Orthorhombic Pt2PdGe from first principles

Pt2PdGe was derived from Pt2NiGe (Fmmm) by replacing Ni by Pd.

Method
The DFT code relaxed the cell in PBEsol, with the DFT code's soft PAW datasets, plane waves to 420 eV, Gaussian smearing of 0.1 eV. A copy was also relaxed with the hybrid HSE06 and the machine-learned potential PET-OMat-S.

Computing times, on virtual CPUs of a shared AMD EPYC server
Method | k-points | One run
PBEsol | 9×9×9 | 68 s on 1 CPU
r2SCAN | 9×9×9 | 2.3 min on 1 CPU
HSE06 | 7×7×7 | 49 s on 8 CPUs
PET-OMat-S | n/a | under 1 s on 1 CPU
PBEsol+DMFT (w2dynamics) | 8×8×8 | not given
One run is the wall time to compute the 8-atom cell from scratch, at fixed geometry with those k-points, plus any analysis of its bands, orbitals and charges, which differs between methods. DMFT's k-points and times are for primitive cells, which can have fewer atoms, and one run covers its bands and all the iterations of its loop.

HSE06 tends to make a metal's bands too wide and its moments too large, so a GGA is often nearer to measurement. The density of states is a broadened average over interpolated bands, and can be 20% or more from the value at the Fermi level itself. A review of the runs doubts the density of states, as the average over energy may be far from the value at the Fermi level itself, and can even change the other way.

Structure
The crystal is orthorhombic (Fmmm). Its primitive cell in POSCAR format:
Pt2PdGe
1.0
0 3.8252 3.9974
3.8789 0 3.9974
3.8789 3.8252 0
Pd Ge Pt
2 2 4
Direct
0.3076 0.6924 0.3076
0.6924 0.3076 0.6924
0.2471 0.2471 0.7529
0.7529 0.7529 0.2471
0.25 0.25 0.25
0.75 0.75 0.75
0.8037 0.1963 0.1963
0.1963 0.8037 0.8037

Stability
At 0 K, PBEsol finds a vibration that is very soft or unstable.

Properties
Property | PBEsol | HSE06 | PET-OMat-S
Formation energy (eV/atom) | −0.404 | −0.515 | −0.366
Volume per atom (Å³) | 14.83 | 14.96 | 15.47
Density of states at E_F (states/eV per atom) | 0.22 | 0.14 | n/a
Highest phonon at Γ (cm⁻¹) | 248 | n/a | 236

It has no band gap in PBEsol, and the states at the Fermi level are mainly Pt d and Pd d. It has none in HSE06 either. Dynamical mean-field theory (PBEsol+DMFT in w2dynamics; U = 5.1 eV and J = 0.7 eV on Pd d) describes the paramagnet at 600 K. Such results depend on U and J. The paramagnet is a Fermi liquid. It has a mass enhancement of 1.0 and no large unscreened d moment.